Relaxed structures: HfZrTa2Se8

One point defect at a time was put into a sheet of HfZrTa2Se8: Se vacancy (next to 2 Hf and 1 Ta); Se vacancy (next to 1 Ta and 2 Zr). The perfect cell has 36 atoms. Its lattice was held, and the atoms relaxed.

A sheet of HfZrTa2Se8, relaxed in r2SCAN:
36
Lattice="10.9026 0 0 0 12.6542 0 0 0 16.3386" pbc="T T F"
Se 1.817 1.118 6.533
Se 5.451 1.118 6.533
Se 9.085 1.118 6.533
Se 0 4.162 6.614
Se 3.634 4.162 6.614
Se 7.268 4.162 6.614
Se 1.817 7.432 6.588
Se 5.451 7.432 6.588
Se 9.085 7.432 6.588
Se 0 10.495 6.553
Se 3.634 10.495 6.553
Se 7.268 10.495 6.553
Zr 0 0 8.169
Zr 3.634 0 8.169
Zr 7.268 0 8.169
Ta 1.817 3.091 8.176
Ta 5.451 3.091 8.176
Ta 9.085 3.091 8.176
Hf 0 6.327 8.169
Hf 3.634 6.327 8.169
Hf 7.268 6.327 8.169
Ta 1.817 9.563 8.162
Ta 5.451 9.563 8.162
Ta 9.085 9.563 8.162
Se 0 8.492 9.725
Se 3.634 8.492 9.725
Se 7.268 8.492 9.725
Se 0 2.159 9.786
Se 3.634 2.159 9.786
Se 7.268 2.159 9.786
Se 1.817 5.223 9.751
Se 5.451 5.223 9.751
Se 9.085 5.223 9.751
Se 1.817 11.536 9.806
Se 5.451 11.536 9.806
Se 9.085 11.536 9.806

A sheet of HfZrTa2Se8, relaxed in PBEsol:
36
Lattice="10.6927 0 0 0 12.4045 0 0 0 16.3386" pbc="T T F"
Se 1.782 1.087 6.512
Se 5.346 1.087 6.512
Se 8.911 1.087 6.512
Se 0 10.29 6.532
Se 3.564 10.29 6.532
Se 7.128 10.29 6.532
Se 0 4.08 6.587
Se 3.564 4.08 6.587
Se 7.128 4.08 6.587
Se 1.782 7.285 6.563
Se 5.346 7.285 6.563
Se 8.911 7.285 6.563
Zr 0 0 8.169
Zr 3.564 0 8.169
Zr 7.128 0 8.169
Ta 1.782 3.033 8.175
Ta 5.346 3.033 8.175
Ta 8.911 3.033 8.175
Hf 0 6.202 8.169
Hf 3.564 6.202 8.169
Hf 7.128 6.202 8.169
Ta 1.782 9.372 8.164
Ta 5.346 9.372 8.164
Ta 8.911 9.372 8.164
Se 0 2.115 9.807
Se 3.564 2.115 9.807
Se 7.128 2.115 9.807
Se 1.782 5.119 9.776
Se 5.346 5.119 9.776
Se 8.911 5.119 9.776
Se 0 8.325 9.751
Se 3.564 8.325 9.751
Se 7.128 8.325 9.751
Se 1.782 11.318 9.826
Se 5.346 11.318 9.826
Se 8.911 11.318 9.826

A neutral Se vacancy (next to 2 Hf and 1 Ta) in a sheet of HfZrTa2Se8, 36-atom cell, relaxed in r2SCAN:
35
Lattice="10.9026 0 0 0 12.6542 0 0 0 16.3386" pbc="T T F"
Se 1.817 0.878 6.462
Se 5.468 1.069 6.532
Se 9.069 1.069 6.532
Se 7.268 4.242 6.524
Se 5.59 7.556 6.5
Se 8.946 7.556 6.5
Se 7.268 10.589 6.476
Se 1.817 7.438 6.591
Se 0.039 4.205 6.745
Se 3.595 4.205 6.745
Se 3.667 10.478 6.656
Se 10.869 10.478 6.656
Ta 1.817 2.792 7.876
Hf 3.849 6.549 7.951
Hf 10.688 6.549 7.951
Ta 5.722 3.013 8.139
Ta 8.814 3.013 8.139
Hf 7.268 6.333 8.237
Ta 1.817 9.614 8.236
Zr 3.805 12.588 8.248
Zr 10.731 12.588 8.248
Ta 5.724 9.636 8.255
Ta 8.813 9.636 8.255
Zr 7.268 12.595 8.258
Se 0.063 2.234 9.642
Se 3.571 2.234 9.642
Se 5.367 5.227 9.66
Se 9.169 5.227 9.66
Se 3.639 8.418 9.707
Se 10.898 8.418 9.707
Se 1.817 11.523 9.821
Se 7.268 2.115 9.935
Se 7.268 8.416 9.892
Se 5.448 11.528 9.967
Se 9.089 11.528 9.967

A neutral Se vacancy (next to 2 Hf and 1 Ta) in a sheet of HfZrTa2Se8, 36-atom cell, relaxed in PBEsol:
35
Lattice="10.6927 0 0 0 12.4045 0 0 0 16.3386" pbc="T T F"
Se 1.782 0.835 6.449
Se 5.369 1.028 6.497
Se 8.888 1.028 6.497
Se 1.782 7.309 6.532
Se 5.493 7.401 6.492
Se 8.764 7.401 6.492
Se 7.128 10.356 6.485
Se 7.128 4.104 6.575
Se 3.605 10.276 6.584
Se 10.652 10.276 6.584
Se 0.04 4.122 6.728
Se 3.524 4.122 6.728
Ta 1.782 2.72 7.913
Hf 3.748 6.456 7.97
Hf 10.509 6.456 7.97
Ta 5.48 2.914 8.144
Ta 8.777 2.914 8.144
Ta 1.782 9.456 8.191
Ta 5.525 9.453 8.25
Ta 8.732 9.453 8.25
Zr 3.704 12.326 8.237
Zr 10.553 12.326 8.237
Hf 7.128 6.191 8.26
Zr 7.128 12.349 8.254
Se 0.069 2.176 9.711
Se 3.496 2.176 9.711
Se 5.23 5.126 9.684
Se 9.027 5.126 9.684
Se 0.001 8.286 9.739
Se 3.563 8.286 9.739
Se 1.782 11.318 9.846
Se 7.128 2.105 9.898
Se 7.128 8.28 9.879
Se 5.35 11.308 9.979
Se 8.906 11.308 9.979

A neutral Se vacancy (next to 1 Ta and 2 Zr) in a sheet of HfZrTa2Se8, 36-atom cell, relaxed in r2SCAN:
35
Lattice="10.9026 0 0 0 12.6542 0 0 0 16.3386" pbc="T T F"
Se 7.222 10.533 6.391
Se 5.427 1.095 6.518
Se 7.3 4.186 6.5
Se 5.44 7.42 6.478
Se 9.014 7.472 6.479
Se 3.669 10.601 6.51
Se 9.232 1.083 6.621
Se 1.832 7.491 6.579
Se -0.001 4.219 6.656
Se 10.896 10.499 6.722
Se 3.492 4.052 6.788
Ta 5.742 3.043 8.149
Hf 7.238 6.34 8.116
Hf 3.721 6.353 8.078
Hf 10.777 6.568 8.136
Ta 5.594 9.521 8.123
Ta 8.725 9.511 8.139
Ta 2.07 9.558 8.135
Zr 7.261 12.554 8.13
Ta 8.907 3.088 8.205
Zr 3.903 12.553 8.34
Ta 1.562 3.555 8.447
Zr 10.66 12.43 8.414
Se 3.527 2.179 9.535
Se 5.452 5.183 9.695
Se 9.056 5.252 9.7
Se 3.67 8.418 9.739
Se 10.884 8.571 9.666
Se 0.009 2.098 9.776
Se 7.204 8.385 9.817
Se 1.881 11.547 9.762
Se 7.277 2.064 9.882
Se 1.749 5.464 9.872
Se 8.95 11.412 9.936
Se 5.525 11.457 9.903

A neutral Se vacancy (next to 1 Ta and 2 Zr) in a sheet of HfZrTa2Se8, 36-atom cell, relaxed in PBEsol:
35
Lattice="10.6927 0 0 0 12.4045 0 0 0 16.3386" pbc="T T F"
Se 5.323 7.266 6.449
Se 8.839 7.325 6.447
Se 7.081 10.319 6.387
Se 5.348 1.071 6.482
Se 7.173 4.086 6.481
Se 3.606 10.402 6.474
Se 9.072 1.058 6.602
Se 10.677 4.163 6.621
Se 1.795 7.347 6.554
Se 0.001 10.292 6.708
Se 3.392 3.935 6.793
Ta 5.609 2.99 8.147
Hf 3.634 6.216 8.08
Hf 7.097 6.185 8.106
Hf 10.576 6.444 8.133
Ta 5.433 9.307 8.108
Ta 8.584 9.301 8.129
Ta 2.049 9.375 8.145
Zr 7.131 12.332 8.124
Ta 8.825 3.05 8.215
Zr 3.825 12.314 8.311
Zr 10.478 12.192 8.415
Ta 1.466 3.476 8.469
Se 3.444 2.151 9.546
Se 5.34 5.073 9.727
Se 8.875 5.164 9.739
Se 10.683 8.421 9.687
Se 3.615 8.239 9.775
Se 7.059 8.221 9.817
Se 1.863 11.327 9.797
Se 7.148 2.033 9.877
Se 10.666 2.042 9.865
Se 1.704 5.38 9.896
Se 5.43 11.227 9.891
Se 8.773 11.183 9.94
